Crystal record: Ta3W3C5 (Cm)

This crystal was built from Nb3W3C5 (Cm; itself made from Nb6C5 by substitution) by replacing Nb by Ta.

VASP relaxed the cell in PBEsol, with PBE PAW potentials (C, Ta_pv, W_sv), a 520 eV cutoff, Gaussian smearing of 0.1 eV. A copy was also relaxed with the machine-learned potential PET-OMAD-S.

Computing times, on virtual CPUs of a shared server
Method | k-points | One run
PBEsol (VASP) | 7×7×6 | 3.4 min on 2 CPUs
PET-OMAD-S | n/a | under 1 s on 1 CPU
One run is the wall time to compute the 11-atom cell from scratch, at fixed geometry with those k-points, plus any analysis of its bands, orbitals and charges, which differs between methods.

The density of states is a broadened average over interpolated bands, and can be 20% or more from the value at the Fermi level itself. The formation energy's elemental references include diamond-cubic C. The k-mesh alone can make changes of about 3% in the density of states, so its trend here is hardly resolved.

Method | Formation energy (eV/atom) | Volume per atom (Å³) | Bulk modulus (GPa) | Density of states within 0.4 eV of E_F (states/eV per atom)
PBEsol | −0.298 | 11.34 | n/a | 0.39
PET-OMAD-S | −0.319 | 11.17 | 326 | n/a

It has no band gap in PBEsol, and the states at the Fermi level are mainly W d and Ta d.

At 0 K, PET-OMAD-S finds no imaginary vibration at the zone centre.

The crystal is monoclinic (Cm). Its primitive cell in POSCAR format:
Ta3W3C5
1.0
2.6774 -4.6442 -0.0023
2.6774 4.6442 -0.0023
-1.803 0 5.0176
C Ta W
5 3 3
Direct
0.5031 0.5031 0.5036
0.664 0.3323 0.9974
0.3323 0.664 0.9974
0.8343 0.167 0.506
0.167 0.8343 0.506
0.7401 0.7401 0.2532
0.0821 0.425 0.2514
0.425 0.0821 0.2514
0.2578 0.2578 0.7413
0.5781 0.916 0.7463
0.916 0.5781 0.7463